Relaxed structures: CuGaS2

In CuGaS2, one Cu atom in 8 was replaced by Sn, Sb or Te. All runs used one cell of 32 atoms, in which the atoms and the lattice relaxed.

Sn substituting for Cu in CuGaS2 (I-42d), 1 in 8, relaxed in r2SCAN:
32
Lattice="5.3419 -5.3476 0.0269 -5.3853 -5.3912 -0.0936 -5.4817 -0.0876 -10.7666" pbc="T T T"
S -1.811 -4.352 -9.821
S -4.153 -6.757 -9.516
S -6.764 -4.049 -9.477
S -4.143 -1.441 -9.461
Sn -5.306 -8.771 -8.184
Ga -8.312 -5.262 -8.21
Ga -2.873 -5.414 -8.093
Cu -5.469 -2.744 -8.12
S -6.813 -6.629 -6.855
S -1.365 -6.629 -6.772
S -4.112 -4.023 -6.766
S -3.708 -9.558 -6.153
Ga -5.504 -5.346 -5.464
Cu -2.714 -2.663 -5.487
Ga -0.049 -5.408 -5.25
Cu -2.565 -7.809 -5.217
S -4.148 -6.635 -4.083
S -1.463 -4.034 -4.093
S -1.352 -9.355 -3.978
S 1.286 -6.794 -3.997
Ga -0.098 -2.706 -2.808
Cu -2.745 -5.386 -2.729
Cu 2.611 -5.388 -2.729
Ga -0.003 -8.097 -2.638
S 1.201 -4.047 -1.495
S -1.374 -1.367 -1.453
S -1.412 -6.74 -1.404
S -4.011 -4.047 -1.33
Ga 2.473 -2.676 -0.152
Cu -0.09 -5.373 -0.081
Ga -2.627 -2.696 -0.068
Cu 0.017 -0.122 -0.089

Sn substituting for Cu in CuGaS2 (I-42d), 1 in 8, relaxed in PBEsol:
32
Lattice="5.3094 -5.3061 0.0385 -5.3407 -5.3374 -0.1064 -5.4669 -0.0822 -10.7478" pbc="T T T"
S -1.843 -4.316 -9.825
S -4.188 -6.695 -9.497
S -6.716 -4.001 -9.458
S -4.164 -1.393 -9.426
Sn -5.321 -8.733 -8.181
Ga -8.195 -5.265 -8.177
Ga -2.883 -5.367 -8.073
Cu -5.449 -2.714 -8.103
S -6.726 -6.628 -6.848
S -1.362 -6.584 -6.764
S -4.098 -3.946 -6.753
S -3.639 -9.466 -6.18
Cu -2.703 -2.654 -5.472
Ga -5.464 -5.286 -5.448
Ga -0.04 -5.362 -5.254
Cu -2.546 -7.728 -5.213
S -4.094 -6.566 -4.072
S -1.47 -3.999 -4.097
S -1.373 -9.258 -3.969
S 1.314 -6.729 -3.991
Ga -0.108 -2.685 -2.797
Cu -2.717 -5.33 -2.733
Cu 2.595 -5.344 -2.71
Ga 0.003 -8.018 -2.631
S 1.182 -4.04 -1.49
S -1.397 -6.642 -1.406
S -1.362 -1.322 -1.44
S -3.976 -4.027 -1.344
Ga 2.428 -2.631 -0.16
Cu -0.091 -5.324 -0.073
Ga -2.622 -2.664 -0.063
Cu 0.012 -0.094 -0.079

Sn substituting for Cu in CuGaS2 (I-42d), 1 in 8, relaxed in HSE06:
32
Lattice="5.4108 -5.4044 0.0389 -5.4389 -5.4323 -0.0713 -5.5343 -0.0463 -10.7287" pbc="T T T"
S -1.835 -4.321 -9.747
S -4.156 -6.772 -9.453
S -6.87 -4.043 -9.425
S -4.153 -1.384 -9.401
Sn -5.291 -8.841 -8.169
Ga -8.317 -5.329 -8.14
Cu -5.513 -2.727 -8.08
Ga -2.892 -5.416 -8.042
S -6.839 -6.684 -6.834
S -1.382 -6.636 -6.736
S -4.16 -4.06 -6.721
S -3.719 -9.711 -6.135
Cu -2.732 -2.661 -5.455
Ga -5.557 -5.383 -5.429
Cu -2.603 -7.883 -5.205
Ga -0.049 -5.444 -5.226
S -4.216 -6.694 -4.062
S -1.437 -4.052 -4.064
S -1.346 -9.438 -3.954
S 1.266 -6.842 -3.965
Ga -0.096 -2.708 -2.774
Cu -2.77 -5.422 -2.71
Cu 2.642 -5.427 -2.697
Ga -0.01 -8.165 -2.614
S 1.224 -4.03 -1.464
S -1.422 -6.816 -1.376
S -1.394 -1.388 -1.422
S -4.062 -4.04 -1.321
Cu -0.08 -5.408 -0.062
Ga 2.515 -2.681 -0.125
Cu 0.019 -0.088 -0.068
Ga -2.671 -2.711 -0.05

Sb substituting for Cu in CuGaS2 (I-42d), 1 in 8, relaxed in r2SCAN:
32
Lattice="5.3676 -5.374 0.1133 -5.3213 -5.3284 -0.0992 -5.555 0.0362 -10.9345" pbc="T T T"
Ga -3.012 -2.789 -10.837
Cu -0.322 -5.371 -10.721
S -4.315 -6.375 -10.35
S -7.014 -3.84 -9.595
S -1.763 -4.124 -9.46
S -4.249 -1.306 -9.539
Ga -8.172 -5.384 -8.31
Sb -4.62 -7.579 -8.195
Cu -5.546 -2.649 -8.193
Ga -2.977 -5.45 -7.922
S -6.673 -6.598 -6.907
S -4.154 -3.822 -6.752
S -1.325 -6.612 -6.658
S -3.687 -9.671 -6.399
Ga -5.417 -5.196 -5.452
Cu -2.676 -2.651 -5.414
Cu -2.546 -7.973 -5.308
Ga -0.005 -5.47 -5.224
S -4.08 -6.636 -4.235
S -1.371 -4.012 -4.07
S -1.369 -9.364 -3.93
S 1.325 -6.775 -3.869
Cu -2.753 -5.388 -2.821
Ga -0.052 -2.619 -2.779
Ga -0.024 -8.091 -2.567
Cu 2.6 -5.382 -2.552
S -1.55 -6.785 -1.436
S -4.086 -4.138 -1.431
S 1.182 -3.959 -1.409
S -1.348 -1.33 -1.415
Cu -0.464 -5.145 -0.287
Ga -2.775 -2.69 -0.253

Sb substituting for Cu in CuGaS2 (I-42d), 1 in 8, relaxed in PBEsol:
32
Lattice="5.3252 -5.3052 0.1356 -5.3003 -5.2804 -0.074 -5.5205 0.0735 -10.857" pbc="T T T"
Ga -2.993 -2.714 -10.759
Cu -0.319 -5.233 -10.62
S -4.281 -6.173 -10.165
S -6.967 -3.752 -9.492
S -4.264 -1.253 -9.479
S -1.718 -3.99 -9.354
Ga -8.125 -5.326 -8.238
Sb -4.616 -7.596 -8.074
Cu -5.506 -2.597 -8.13
Ga -3.007 -5.411 -7.936
S -6.667 -6.573 -6.82
S -4.146 -3.775 -6.732
S -1.35 -6.538 -6.606
S -3.667 -9.545 -6.284
Ga -5.392 -5.151 -5.417
Cu -2.684 -2.635 -5.393
Cu -2.533 -7.857 -5.229
Ga -0.033 -5.408 -5.168
S -4.044 -6.547 -4.163
S -1.406 -3.95 -4.024
S -1.391 -9.248 -3.865
S 1.336 -6.688 -3.828
Cu -2.748 -5.301 -2.763
Ga -0.061 -2.568 -2.748
Ga -0.027 -7.982 -2.518
Cu 2.583 -5.303 -2.524
S -1.551 -6.674 -1.392
S -4.064 -4.081 -1.373
S 1.159 -3.933 -1.386
S -1.341 -1.26 -1.384
Cu -0.464 -5.081 -0.242
Ga 2.563 -7.921 -0.07

Sb substituting for Cu in CuGaS2 (I-42d), 1 in 8, relaxed in HSE06:
32
Lattice="5.4024 -5.4279 0.0984 -5.3562 -5.3828 -0.1097 -5.5864 0.0104 -10.9579" pbc="T T T"
Ga -3.023 -2.851 -10.86
Cu -0.332 -5.463 -10.754
S -4.314 -6.484 -10.394
S -7.097 -3.9 -9.635
S -4.238 -1.352 -9.559
S -1.782 -4.188 -9.479
Ga -8.229 -5.451 -8.349
Sb -4.616 -7.604 -8.222
Cu -5.597 -2.679 -8.211
Ga -2.977 -5.477 -7.917
S -6.672 -6.632 -6.977
S -4.177 -3.877 -6.754
S -1.339 -6.66 -6.681
S -3.71 -9.815 -6.452
Ga -5.451 -5.254 -5.471
Cu -2.58 -8.067 -5.358
Cu -2.677 -2.691 -5.417
Ga 0.005 -5.533 -5.251
S -4.135 -6.717 -4.262
S -1.338 -4.066 -4.084
S -1.369 -9.475 -3.97
S 1.304 -6.857 -3.893
Cu -2.766 -5.457 -2.845
Ga -0.043 -2.663 -2.782
Ga -0.036 -8.19 -2.604
Cu 2.606 -5.451 -2.567
S -4.123 -4.175 -1.456
S -1.553 -6.898 -1.449
S 1.195 -3.991 -1.402
S -1.362 -1.391 -1.425
Cu -0.474 -5.216 -0.296
Ga -2.809 -2.737 -0.277

Te substituting for Cu in CuGaS2 (I-42d), 1 in 8, spin-polarized, relaxed in r2SCAN:
32
Lattice="5.3979 -5.2992 0.0376 -5.4543 -5.3557 -0.1085 -5.5735 -0.0998 -10.821" pbc="T T T"
Cu -5.529 -5.434 -10.84
S -1.619 -4.168 -9.683
S -4.405 -1.499 -9.668
S -4.123 -6.757 -9.601
S -6.953 -4.126 -9.591
Ga -8.406 -5.588 -8.501
Ga -2.816 -5.494 -8.228
Cu -5.598 -2.856 -8.191
Te -6.667 -7.462 -7.772
S -4.085 -9.55 -6.917
S -1.451 -6.74 -6.828
S -4.16 -4.123 -6.84
S -7.093 -6.208 -5.767
Cu -2.762 -8.18 -5.562
Ga -0.022 -5.442 -5.51
Cu -2.777 -2.837 -5.514
Ga -5.185 -5.262 -5.114
S -3.905 -6.79 -4.054
S -1.329 -4.108 -4.132
S -1.306 -9.204 -3.963
S 1.239 -6.722 -4.041
Cu 2.674 -5.324 -2.815
Ga -0.002 -2.73 -2.815
Cu -2.664 -5.353 -2.719
Ga -0.055 -7.917 -2.593
S -1.366 -1.384 -1.553
S 1.302 -4.057 -1.464
S -4.043 -3.999 -1.442
S -1.403 -6.642 -1.285
Cu -5.514 -5.39 -0.326
Ga -2.651 -2.678 -0.133
Ga 2.576 -2.716 -0.106

Te substituting for Cu in CuGaS2 (I-42d), 1 in 8, spin-polarized, relaxed in PBEsol:
32
Lattice="5.3534 -5.2607 0.0276 -5.3962 -5.3035 -0.1005 -5.5035 -0.0946 -10.7567" pbc="T T T"
Cu -5.449 -5.378 -10.776
S -1.554 -4.144 -9.631
S -4.358 -1.478 -9.597
S -4.1 -6.711 -9.534
S -6.831 -4.083 -9.519
Ga -8.273 -5.546 -8.411
Ga -2.778 -5.444 -8.17
Cu -5.52 -2.813 -8.138
Te -6.54 -7.443 -7.744
S -4.032 -9.421 -6.886
S -1.42 -6.708 -6.786
S -4.1 -4.047 -6.807
S -7.049 -6.126 -5.766
Cu -2.727 -8.103 -5.523
Ga 0 -5.392 -5.481
Cu -2.728 -2.819 -5.462
Ga -5.128 -5.21 -5.099
S -1.331 -4.076 -4.11
S -1.317 -9.128 -3.961
S -3.837 -6.731 -4.037
S 1.274 -6.675 -4.029
Cu 2.653 -5.282 -2.811
Ga -0.003 -2.701 -2.801
Cu -2.635 -5.31 -2.707
Ga -0.052 -7.85 -2.588
S 1.298 -4.046 -1.46
S -1.358 -1.344 -1.54
S -4 -3.99 -1.436
S -1.378 -6.555 -1.276
Cu -5.446 -5.346 -0.316
Ga -2.622 -2.659 -0.122
Ga 2.556 -2.689 -0.1

Te substituting for Cu in CuGaS2 (I-42d), 1 in 8, spin-polarized, relaxed in HSE06:
32
Lattice="5.4365 -5.332 0.049 -5.4989 -5.3944 -0.1212 -5.6396 -0.1043 -10.8666" pbc="T T T"
Cu -5.603 -5.493 -10.869
S -1.684 -4.177 -9.698
S -4.448 -1.516 -9.719
S -4.159 -6.809 -9.608
S -7.068 -4.17 -9.636
Ga -8.523 -5.631 -8.565
Ga -2.853 -5.531 -8.251
Cu -5.665 -2.889 -8.223
Te -6.771 -7.507 -7.823
S -4.161 -9.641 -6.968
S -1.479 -6.76 -6.847
S -4.188 -4.175 -6.85
S -7.153 -6.217 -5.854
Cu -2.796 -8.26 -5.604
Cu -2.801 -2.824 -5.552
Ga -0.043 -5.476 -5.526
Ga -5.232 -5.324 -5.14
S -1.322 -4.116 -4.15
S -3.97 -6.847 -4.067
S 1.231 -6.754 -4.067
S -1.285 -9.284 -3.978
Cu 2.696 -5.363 -2.803
Ga -0.008 -2.754 -2.807
Cu -2.686 -5.388 -2.731
Ga -0.049 -7.972 -2.617
S 1.306 -4.068 -1.456
S -4.074 -3.994 -1.451
S -1.378 -1.42 -1.544
S -1.416 -6.72 -1.302
Cu -5.558 -5.412 -0.337
Ga -2.681 -2.695 -0.129
Ga 2.594 -2.734 -0.107
